Relaxed structures: TiPt3Se8

Biaxial strain was applied to TiPt3Se8 in the (100) plane. Positive strain is tensile. Indices refer to the conventional cell of the ordered crystal (C2/m). On the hexagonal axes of the simpler crystal in which Ti and Pt aren't told apart, (100) is of the type {0001}. The atoms and the rest of the lattice relaxed, so that the only stress is the imposed one.

TiPt3Se8 (C2/m), unstable to distortion according to a learned potential, relaxed in rev-vdW-DF2 (VASP):
{"group": "C2/m", "cell": {"a": 22.252, "b": 3.725, "c": 6.42, "beta": 106.5}, "sites": [["Pt", "2a", 0, 0, 0], ["Pt", "4i", 0.2495, 0.5, 0.7497], ["Se", "4i", 0.0656, 0.5, 0.9017], ["Se", "4i", 0.0679, 0, 0.3994], ["Se", "4i", 0.1871, 0, 0.855], ["Se", "4i", 0.1885, 0.5, 0.3546], ["Ti", "2d", 0, 0.5, 0.5]]}

TiPt3Se8 (C2/m), -2.4% biaxial strain in the (100) plane, relaxed in r2SCAN+D3(BJ) (VASP):
{"group": "C2/m", "cell": {"a": 23.994, "b": 3.599, "c": 6.19, "beta": 104.36}, "sites": [["Pt", "2a", 0, 0, 0], ["Pt", "4i", 0.2498, 0.5, 0.7497], ["Se", "4i", 0.0626, 0.5, 0.9006], ["Se", "4i", 0.0644, 0, 0.3944], ["Se", "4i", 0.1903, 0, 0.8586], ["Se", "4i", 0.1911, 0.5, 0.359], ["Ti", "2d", 0, 0.5, 0.5]]}

TiPt3Se8 (C2/m), -2.4% biaxial strain in the (100) plane, relaxed in rev-vdW-DF2 (VASP):
{"group": "C2/m", "cell": {"a": 23.053, "b": 3.636, "c": 6.266, "beta": 105.37}, "sites": [["Pt", "2a", 0, 0, 0], ["Pt", "4i", 0.2497, 0.5, 0.7497], ["Se", "4i", 0.0655, 0.5, 0.9015], ["Se", "4i", 0.0673, 0, 0.3997], ["Se", "4i", 0.1873, 0, 0.8554], ["Se", "4i", 0.1885, 0.5, 0.3555], ["Ti", "2d", 0, 0.5, 0.5]]}

TiPt3Se8 (C2/m), -1.2% biaxial strain in the (100) plane, relaxed in r2SCAN+D3(BJ) (VASP):
{"group": "C2/m", "cell": {"a": 23.521, "b": 3.643, "c": 6.266, "beta": 104.93}, "sites": [["Pt", "2a", 0, 0, 0], ["Pt", "4i", 0.2497, 0.5, 0.7497], ["Se", "4i", 0.0628, 0.5, 0.9011], ["Se", "4i", 0.0649, 0, 0.3947], ["Se", "4i", 0.1901, 0, 0.8582], ["Se", "4i", 0.191, 0.5, 0.3583], ["Ti", "2d", 0, 0.5, 0.5]]}

TiPt3Se8 (C2/m), -1.2% biaxial strain in the (100) plane, relaxed in rev-vdW-DF2 (VASP):
{"group": "C2/m", "cell": {"a": 22.617, "b": 3.68, "c": 6.343, "beta": 105.95}, "sites": [["Pt", "2a", 0, 0, 0], ["Pt", "4i", 0.2496, 0.5, 0.7497], ["Se", "4i", 0.0656, 0.5, 0.9016], ["Se", "4i", 0.0677, 0, 0.3997], ["Se", "4i", 0.1871, 0, 0.8551], ["Se", "4i", 0.1884, 0.5, 0.3549], ["Ti", "2d", 0, 0.5, 0.5]]}

TiPt3Se8 (C2/m), +1.2% biaxial strain in the (100) plane, relaxed in r2SCAN+D3(BJ) (VASP):
{"group": "C2/m", "cell": {"a": 22.545, "b": 3.731, "c": 6.419, "beta": 106.18}, "sites": [["Pt", "2a", 0, 0, 0], ["Pt", "4i", 0.2496, 0.5, 0.7497], ["Se", "4i", 0.0634, 0.5, 0.9018], ["Se", "4i", 0.0658, 0, 0.3951], ["Se", "4i", 0.1893, 0, 0.8573], ["Se", "4i", 0.1905, 0.5, 0.3569], ["Ti", "2d", 0, 0.5, 0.5]]}

TiPt3Se8 (C2/m), +1.2% biaxial strain in the (100) plane, relaxed in rev-vdW-DF2 (VASP):
{"group": "C2/m", "cell": {"a": 21.926, "b": 3.77, "c": 6.498, "beta": 107.05}, "sites": [["Pt", "2a", 0, 0, 0], ["Pt", "4i", 0.2494, 0.5, 0.7498], ["Se", "4i", 0.0655, 0.5, 0.9019], ["Se", "4i", 0.0679, 0, 0.3989], ["Se", "4i", 0.1871, 0, 0.8549], ["Se", "4i", 0.1886, 0.5, 0.3543], ["Ti", "2d", 0, 0.5, 0.5]]}

TiPt3Se8 (C2/m), +2.4% biaxial strain in the (100) plane, relaxed in r2SCAN+D3(BJ) (VASP):
{"group": "C2/m", "cell": {"a": 22.158, "b": 3.776, "c": 6.495, "beta": 106.73}, "sites": [["Pt", "2a", 0, 0, 0], ["Pt", "4i", 0.2495, 0.5, 0.7497], ["Se", "4i", 0.0635, 0.5, 0.9019], ["Se", "4i", 0.066, 0, 0.3948], ["Se", "4i", 0.1892, 0, 0.8572], ["Se", "4i", 0.1905, 0.5, 0.3566], ["Ti", "2d", 0, 0.5, 0.5]]}

TiPt3Se8 (C2/m), +2.4% biaxial strain in the (100) plane, relaxed in rev-vdW-DF2 (VASP):
{"group": "C2/m", "cell": {"a": 21.624, "b": 3.815, "c": 6.575, "beta": 107.59}, "sites": [["Pt", "2a", 0, 0, 0], ["Pt", "4i", 0.2494, 0.5, 0.7498], ["Se", "4i", 0.0653, 0.5, 0.9021], ["Se", "4i", 0.0678, 0, 0.3983], ["Se", "4i", 0.1872, 0, 0.8548], ["Se", "4i", 0.1888, 0.5, 0.3541], ["Ti", "2d", 0, 0.5, 0.5]]}

TiPt3Se8 (C2/m), +2.4% biaxial strain in the (100) plane, other dimensions held, relaxed in r2SCAN+D3(BJ) (VASP):
{"group": "C2/m", "cell": {"a": 23.043, "b": 3.776, "c": 6.495, "beta": 105.94}, "sites": [["Pt", "2a", 0, 0, 0], ["Pt", "4i", 0.2497, 0.5, 0.7497], ["Se", "4i", 0.0612, 0.5, 0.9003], ["Se", "4i", 0.0637, 0, 0.3916], ["Se", "4i", 0.1916, 0, 0.8597], ["Se", "4i", 0.1925, 0.5, 0.3593], ["Ti", "2d", 0, 0.5, 0.5]]}

TiPt3Se8 (C2/m), +2.4% biaxial strain in the (100) plane, other dimensions held, relaxed in rev-vdW-DF2 (VASP):
{"group": "C2/m", "cell": {"a": 22.296, "b": 3.815, "c": 6.575, "beta": 106.87}, "sites": [["Pt", "2a", 0, 0, 0], ["Pt", "4i", 0.2495, 0.5, 0.7497], ["Se", "4i", 0.0635, 0.5, 0.9006], ["Se", "4i", 0.066, 0, 0.3955], ["Se", "4i", 0.1891, 0, 0.8571], ["Se", "4i", 0.1903, 0.5, 0.3565], ["Ti", "2d", 0, 0.5, 0.5]]}
